Relaxed structures: HfNF

Films of HfNF with (110) faces were cut to different thicknesses. Each has the bulk's composition, and bare surfaces. The in-plane lattice was held at the bulk's, and all atoms relaxed.

The (110) surface of HfNF (F-43m), 5.4 Å film, relaxed in PBEsol:
9
Lattice="3.6248 0 0 0 5.1262 0 0 0 16.6248" pbc="T T F"
F 0 1.353 5.883
Hf 1.812 2.602 6.636
N 0 3.717 6.711
N 1.812 1.316 8.312
F 1.812 3.909 8.312
Hf 0 5.064 8.312
N 0 3.717 9.914
Hf 1.812 2.602 9.988
F 0 1.353 10.741

The (110) surface of HfNF (F-43m), 9.1 Å film, relaxed in PBEsol:
15
Lattice="3.6248 0 0 0 5.1262 0 0 0 20.2495" pbc="T T F"
F 0 1.258 6.041
Hf 1.812 2.613 6.693
N 0 3.699 6.716
Hf 0 0.013 8.211
N 1.812 1.305 8.264
F 1.812 3.908 8.382
F 0 1.279 10.125
Hf 1.812 2.601 10.125
N 0 3.849 10.125
F 1.812 3.908 11.868
Hf 0 0.013 12.038
N 1.812 1.305 11.985
N 0 3.699 13.533
Hf 1.812 2.613 13.557
F 0 1.258 14.208

The (110) surface of HfNF (F-43m), 12.7 Å film, relaxed in PBEsol:
21
Lattice="3.6248 0 0 0 5.1262 0 0 0 23.8743" pbc="T T F"
F 0 1.226 6.082
Hf 1.812 2.623 6.704
N 0 3.692 6.694
Hf 0 0.036 8.153
N 1.812 1.298 8.243
F 1.812 3.912 8.39
F 0 1.256 10.067
Hf 1.812 2.592 10.175
N 0 3.827 10.161
Hf 0 0.011 11.937
N 1.812 1.315 11.937
F 1.812 3.885 11.937
Hf 1.812 2.592 13.699
N 0 3.827 13.713
F 0 1.256 13.807
F 1.812 3.912 15.485
N 1.812 1.298 15.631
Hf 0 0.036 15.722
Hf 1.812 2.623 17.17
N 0 3.692 17.18
F 0 1.226 17.792

The (110) surface of HfNF (F-43m), 16.3 Å film, relaxed in PBEsol:
27
Lattice="3.6248 0 0 0 5.1262 0 0 0 27.499" pbc="T T F"
F 0 1.222 6.085
Hf 1.812 2.629 6.704
N 0 3.693 6.683
Hf 0 0.046 8.13
N 1.812 1.297 8.231
F 1.812 3.913 8.391
F 0 1.244 10.051
Hf 1.812 2.588 10.191
N 0 3.815 10.169
Hf 0 0.006 11.908
N 1.812 1.302 11.924
F 1.812 3.872 11.957
F 0 1.277 13.75
Hf 1.812 2.574 13.75
N 0 3.843 13.75
F 1.812 3.872 15.542
Hf 0 0.006 15.591
N 1.812 1.302 15.575
Hf 1.812 2.588 17.308
N 0 3.815 17.33
F 0 1.244 17.448
F 1.812 3.913 19.108
N 1.812 1.297 19.268
Hf 0 0.046 19.369
Hf 1.812 2.629 20.795
N 0 3.693 20.816
F 0 1.222 21.414
